Relaxed structures: TeAs2

In TeAs2, one As atom in 42 (site 3 of 3) was replaced by Ge, Se or Sb. All runs used one cell of 63 atoms, in which the atoms and the lattice relaxed.

TeAs2 (P-3m1), relaxed in r2SCAN+D3(BJ) (our DFT code):
{"group": "P-3m1", "cell": {"a": 3.937, "c": 16.175}, "sites": [["As", "2c", 0, 0, 0.3613], ["As", "2d", "1/3", "2/3", 0.1167], ["As", "2d", "1/3", "2/3", 0.4379], ["Te", "1a", 0, 0, 0], ["Te", "2d", "1/3", "2/3", 0.782]]}

TeAs2 (P-3m1), relaxed in rVV10 (our DFT code):
{"group": "P-3m1", "cell": {"a": 4.038, "c": 16.748}, "sites": [["As", "2c", 0, 0, 0.3604], ["As", "2d", "1/3", "2/3", 0.116], ["As", "2d", "1/3", "2/3", 0.4357], ["Te", "1a", 0, 0, 0], ["Te", "2d", "1/3", "2/3", 0.7852]]}

TeAs2 (P-3m1), relaxed in vdW-DF2 (VASP):
{"group": "P-3m1", "cell": {"a": 4.121, "c": 18.084}, "sites": [["As", "2c", 0, 0, 0.361], ["As", "2d", "1/3", "2/3", 0.5681], ["As", "2d", "1/3", "2/3", 0.888], ["Te", "1a", 0, 0, 0], ["Te", "2d", "1/3", "2/3", 0.2047]]}

TeAs2 (P-3m1), relaxed in r2SCAN+rVV10 (our DFT code):
{"group": "P-3m1", "cell": {"a": 3.944, "c": 16.23}, "sites": [["As", "2c", 0, 0, 0.3612], ["As", "2d", "1/3", "2/3", 0.5623], ["As", "2d", "1/3", "2/3", 0.8835], ["Te", "1a", 0, 0, 0], ["Te", "2d", "1/3", "2/3", 0.2175]]}

TeAs2 (P-3m1), relaxed in LDA (CP2K):
{"group": "P-3m1", "cell": {"a": 3.93, "c": 15.744}, "sites": [["As", "2c", 0, 0, 0.361], ["As", "2d", "1/3", "2/3", 0.1187], ["As", "2d", "1/3", "2/3", 0.4409], ["Te", "1a", 0, 0, 0], ["Te", "2d", "1/3", "2/3", 0.7764]]}

Sb substituting for As (site 3 of 3) in TeAs2 (P-3m1), 1 in 42, relaxed in r2SCAN+D3(BJ) (our DFT code):
{"group": "P3", "cell": {"a": 10.441, "c": 16.222}, "sites": [["As", "1a", 0, 0, 0.5648], ["As", "1a", 0, 0, 0.881], ["As", "1b", "1/3", "2/3", 0.114], ["As", "1c", "2/3", "1/3", 0.3619], ["As", "1c", "2/3", "1/3", 0.6398], ["As", "3d", 0.0434, 0.2348, 0.4374], ["As", "3d", 0.0474, 0.238, 0.1164], ["As", "3d", 0.0826, 0.4658, 0.3593], ["As", "3d", 0.0952, 0.4768, 0.6401], ["As", "3d", 0.1419, 0.7149, 0.5648], ["As", "3d", 0.1433, 0.714, 0.8843], ["As", "3d", 0.2376, 0.1919, 0.3609], ["As", "3d", 0.238, 0.1874, 0.6411], ["As", "3d", 0.4287, 0.1439, 0.883], ["As", "3d", 0.4288, 0.1421, 0.5637], ["As", "3d", 0.4746, 0.3797, 0.115], ["As", "3d", 0.4781, 0.3806, 0.4378], ["Sb", "1b", "1/3", "2/3", 0.4414], ["Te", "1a", 0, 0, 0.2175], ["Te", "1b", "1/3", "2/3", 0.7832], ["Te", "1c", "2/3", "1/3", 0.9986], ["Te", "3d", 0.0479, 0.2383, 0.782], ["Te", "3d", 0.0954, 0.4758, 0.9991], ["Te", "3d", 0.1433, 0.7139, 0.216], ["Te", "3d", 0.2379, 0.1904, 0.9998], ["Te", "3d", 0.4289, 0.1449, 0.2159], ["Te", "3d", 0.4763, 0.3815, 0.7827]]}

Sb substituting for As (site 3 of 3) in TeAs2 (P-3m1), 1 in 42, relaxed in rVV10 (our DFT code):
{"group": "P3", "cell": {"a": 10.71, "c": 16.775}, "sites": [["As", "1a", 0, 0, 0.1176], ["As", "1a", 0, 0, 0.4338], ["As", "1b", "1/3", "2/3", 0.8859], ["As", "1c", "2/3", "1/3", 0.3595], ["As", "1c", "2/3", "1/3", 0.6393], ["As", "3d", 0.0435, 0.8084, 0.5648], ["As", "3d", 0.0475, 0.8095, 0.8842], ["As", "3d", 0.0828, 0.6168, 0.642], ["As", "3d", 0.0952, 0.6186, 0.3591], ["As", "3d", 0.1418, 0.427, 0.4334], ["As", "3d", 0.1432, 0.4291, 0.1151], ["As", "3d", 0.2374, 0.0455, 0.6401], ["As", "3d", 0.238, 0.0502, 0.3585], ["As", "3d", 0.4287, 0.2866, 0.4345], ["As", "3d", 0.4288, 0.2853, 0.1161], ["As", "3d", 0.475, 0.0948, 0.8854], ["As", "3d", 0.4779, 0.0974, 0.5644], ["Sb", "1b", "1/3", "2/3", 0.5612], ["Te", "1a", 0, 0, 0.7855], ["Te", "1b", "1/3", "2/3", 0.2138], ["Te", "1c", "2/3", "1/3", 0.001], ["Te", "3d", 0.0479, 0.8096, 0.2147], ["Te", "3d", 0.0955, 0.6196, 0.0008], ["Te", "3d", 0.1432, 0.4292, 0.7866], ["Te", "3d", 0.238, 0.0476, 0.0001], ["Te", "3d", 0.4288, 0.2842, 0.7868], ["Te", "3d", 0.4762, 0.0949, 0.2143]]}

Sb substituting for As (site 3 of 3) in TeAs2 (P-3m1), 1 in 42, relaxed in r2SCAN+rVV10 (our DFT code):
{"group": "P3", "cell": {"a": 10.46, "c": 16.276}, "sites": [["As", "1a", 0, 0, 0.1137], ["As", "1b", "1/3", "2/3", 0.5649], ["As", "1b", "1/3", "2/3", 0.8812], ["As", "1c", "2/3", "1/3", 0.3619], ["As", "1c", "2/3", "1/3", 0.6399], ["As", "3d", 0.0473, 0.2374, 0.8845], ["As", "3d", 0.0482, 0.2397, 0.5649], ["As", "3d", 0.0953, 0.4793, 0.6411], ["As", "3d", 0.0958, 0.4748, 0.3609], ["As", "3d", 0.1419, 0.7101, 0.4372], ["As", "3d", 0.1427, 0.7141, 0.1162], ["As", "3d", 0.238, 0.1899, 0.6401], ["As", "3d", 0.2507, 0.2009, 0.3593], ["As", "3d", 0.4282, 0.1412, 0.1148], ["As", "3d", 0.4308, 0.1448, 0.4377], ["As", "3d", 0.4754, 0.3799, 0.5638], ["As", "3d", 0.4773, 0.382, 0.8832], ["Sb", "1a", 0, 0, 0.4413], ["Te", "1a", 0, 0, 0.7837], ["Te", "1b", "1/3", "2/3", 0.2172], ["Te", "1c", "2/3", "1/3", 0.9986], ["Te", "3d", 0.0473, 0.2373, 0.2155], ["Te", "3d", 0.0954, 0.4763, 0.9998], ["Te", "3d", 0.1429, 0.7145, 0.7824], ["Te", "3d", 0.2379, 0.1908, 0.9991], ["Te", "3d", 0.4281, 0.1429, 0.7831], ["Te", "3d", 0.4782, 0.3826, 0.2155]]}

Sb substituting for As (site 3 of 3) in TeAs2 (P-3m1), 1 in 42, relaxed in LDA (CP2K):
{"group": "P3", "cell": {"a": 10.422, "c": 15.775}, "sites": [["As", "1a", 0, 0, 0.1195], ["As", "1a", 0, 0, 0.4391], ["As", "1b", "1/3", "2/3", 0.3604], ["As", "1b", "1/3", "2/3", 0.6383], ["As", "1c", "2/3", "1/3", 0.8828], ["As", "3d", 0.0461, 0.8084, 0.6391], ["As", "3d", 0.0511, 0.8132, 0.3589], ["As", "3d", 0.0945, 0.6188, 0.8828], ["As", "3d", 0.0971, 0.6197, 0.559], ["As", "3d", 0.142, 0.4288, 0.4398], ["As", "3d", 0.1432, 0.4286, 0.1188], ["As", "3d", 0.2356, 0.0447, 0.5592], ["As", "3d", 0.2377, 0.0473, 0.8817], ["As", "3d", 0.4251, 0.2847, 0.4381], ["As", "3d", 0.4293, 0.2862, 0.1181], ["As", "3d", 0.4663, 0.0832, 0.6417], ["As", "3d", 0.4765, 0.0951, 0.3599], ["Sb", "1c", "2/3", "1/3", 0.5574], ["Te", "1a", 0, 0, 0.7767], ["Te", "1b", "1/3", "2/3", 0.0011], ["Te", "1c", "2/3", "1/3", 0.2229], ["Te", "3d", 0.0475, 0.8093, 0.0003], ["Te", "3d", 0.0951, 0.6188, 0.2231], ["Te", "3d", 0.1455, 0.4289, 0.7785], ["Te", "3d", 0.2384, 0.0483, 0.2232], ["Te", "3d", 0.429, 0.2859, 0.7777], ["Te", "3d", 0.4759, 0.0957, 0.0007]]}
